Relaxed structures: Pb3Si3C4Ge2

A uniaxial stress strained Pb3Si3C4Ge2 along [1-100]. Positive strain is tensile. Indices refer to the conventional cell of the ordered crystal (P3m1). The atoms and the rest of the lattice relaxed, so that the only stress is the imposed one.

Pb3Si3C4Ge2 (P3m1), -1% uniaxial strain along [1-100], relaxed in rev-vdW-DF2 (VASP):
{"group": "Cm", "cell": {"a": 5.848, "b": 3.423, "c": 21.212, "beta": 90.0}, "sites": [["C", "2a", 0.0031, 0, 0.4072], ["C", "2a", 0.1676, 0.5, 0.2554], ["C", "2a", 0.1685, 0.5, 0.5224], ["C", "2a", 0.3332, 0, 0.6368], ["Ge", "2a", 0.3327, 0, 0.0784], ["Ge", "2a", 0.4976, 0.5, 0.9009], ["Pb", "2a", 0.1675, 0.5, 0.3613], ["Pb", "2a", 0.332, 0, 0.2083], ["Pb", "2a", 0.3328, 0, 0.7501], ["Si", "2a", 0.0019, 0, 0.4956], ["Si", "2a", 0.1667, 0.5, 0.6131], ["Si", "2a", 0.4963, 0.5, 0.0168]]}

Pb3Si3C4Ge2 (P3m1), -2% uniaxial strain along [1-100], relaxed in rev-vdW-DF2 (VASP):
{"group": "Cm", "cell": {"a": 5.789, "b": 3.435, "c": 21.229, "beta": 90.23}, "sites": [["C", "2a", 0.0069, 0, 0.4074], ["C", "2a", 0.1667, 0.5, 0.2555], ["C", "2a", 0.1725, 0.5, 0.5225], ["C", "2a", 0.3368, 0, 0.6369], ["Ge", "2a", 0.3282, 0, 0.0783], ["Ge", "2a", 0.4902, 0.5, 0.9008], ["Pb", "2a", 0.1682, 0.5, 0.3612], ["Pb", "2a", 0.3281, 0, 0.2081], ["Pb", "2a", 0.338, 0, 0.7502], ["Si", "2a", 0.0058, 0, 0.4957], ["Si", "2a", 0.1702, 0.5, 0.6132], ["Si", "2a", 0.4884, 0.5, 0.0164]]}

Pb3Si3C4Ge2 (P3m1), -3% uniaxial strain along [1-100], relaxed in rev-vdW-DF2 (VASP):
{"group": "Cm", "cell": {"a": 5.736, "b": 3.445, "c": 21.295, "beta": 94.21}, "sites": [["C", "2a", 0.022, 0, 0.4078], ["C", "2a", 0.1427, 0.5, 0.2557], ["C", "2a", 0.2149, 0.5, 0.5228], ["C", "2a", 0.4059, 0, 0.6372], ["Ge", "2a", 0.2628, 0, 0.0778], ["Ge", "2a", 0.3774, 0.5, 0.9002], ["Pb", "2a", 0.169, 0.5, 0.3612], ["Pb", "2a", 0.2896, 0, 0.2078], ["Pb", "2a", 0.4353, 0, 0.7505], ["Si", "2a", 0.0419, 0, 0.496], ["Si", "2a", 0.2338, 0.5, 0.6135], ["Si", "2a", 0.4048, 0.5, 0.0157]]}

Pb3Si3C4Ge2 (P3m1), -3% uniaxial strain along [1-100], other dimensions held, relaxed in rev-vdW-DF2 (VASP):
{"group": "Cm", "cell": {"a": 5.73, "b": 3.411, "c": 21.194, "beta": 90.0}, "sites": [["C", "2a", 0.0075, 0, 0.4081], ["C", "2a", 0.1685, 0.5, 0.2556], ["C", "2a", 0.171, 0.5, 0.5232], ["C", "2a", 0.3331, 0, 0.6378], ["Ge", "2a", 0.331, 0, 0.0774], ["Ge", "2a", 0.4936, 0.5, 0.8994], ["Pb", "2a", 0.1687, 0.5, 0.361], ["Pb", "2a", 0.3299, 0, 0.2072], ["Pb", "2a", 0.333, 0, 0.7512], ["Si", "2a", 0.0051, 0, 0.4964], ["Si", "2a", 0.1673, 0.5, 0.614], ["Si", "2a", 0.4913, 0.5, 0.0149]]}
